Relaxed structures: YScInN3

One point defect at a time was put into YScInN3: N vacancy (next to 4 In, 1 Sc and 1 Y); Sc vacancy; Sc-on-Y antisite. The perfect cell has 30 atoms. Its lattice was held, and the atoms relaxed.

A neutral N vacancy (next to 4 In, 1 Sc and 1 Y) in YScInN3 (I4mm), 30-atom cell, relaxed in PBEsol (VASP):
{"group": "I4", "cell": {"a": 7.397, "c": 14.011}, "sites": [["In", "2a", 0, 0, 0.7261], ["In", "8c", 0.0986, 0.7039, 0.2282], ["N", "2a", 0, 0, 0.5652], ["N", "2a", 0, 0, 0.912], ["N", "8c", 0.0889, 0.7018, 0.7288], ["N", "8c", 0.0982, 0.7033, 0.0676], ["N", "8c", 0.0992, 0.6996, 0.4106], ["Sc", "2a", 0, 0, 0.0606], ["Sc", "8c", 0.1009, 0.699, 0.5678], ["Y", "2a", 0, 0, 0.4039], ["Y", "8c", 0.1006, 0.6995, 0.8979]]}

A neutral Sc vacancy in YScInN3 (I4mm), 30-atom cell, spin-polarized, relaxed in PBEsol (VASP):
{"group": "I4", "cell": {"a": 7.397, "c": 14.011}, "sites": [["In", "2a", 0, 0, 0.7282], ["In", "8c", 0.098, 0.707, 0.2247], ["N", "2a", 0, 0, 0.2409], ["N", "2a", 0, 0, 0.5713], ["N", "2a", 0, 0, 0.8829], ["N", "8c", 0.1028, 0.6996, 0.411], ["N", "8c", 0.1086, 0.6932, 0.7288], ["N", "8c", 0.1104, 0.6724, 0.0667], ["Sc", "8c", 0.1099, 0.6954, 0.5694], ["Y", "2a", 0, 0, 0.4043], ["Y", "8c", 0.0985, 0.7022, 0.9006]]}

A neutral Sc-on-Y antisite in YScInN3 (I4mm), 30-atom cell, relaxed in PBEsol (VASP):
{"group": "I4", "cell": {"a": 7.397, "c": 14.011}, "sites": [["In", "2a", 0, 0, 0.3274], ["In", "8c", 0.0988, 0.7026, 0.8294], ["N", "2a", 0, 0, 0.163], ["N", "2a", 0, 0, 0.5105], ["N", "2a", 0, 0, 0.8349], ["N", "8c", 0.0973, 0.7082, 0.0077], ["N", "8c", 0.098, 0.7017, 0.3283], ["N", "8c", 0.0994, 0.6999, 0.6672], ["Sc", "2a", 0, 0, 0.0043], ["Sc", "2a", 0, 0, 0.667], ["Sc", "8c", 0.099, 0.7009, 0.1671], ["Y", "8c", 0.1022, 0.6989, 0.4986]]}
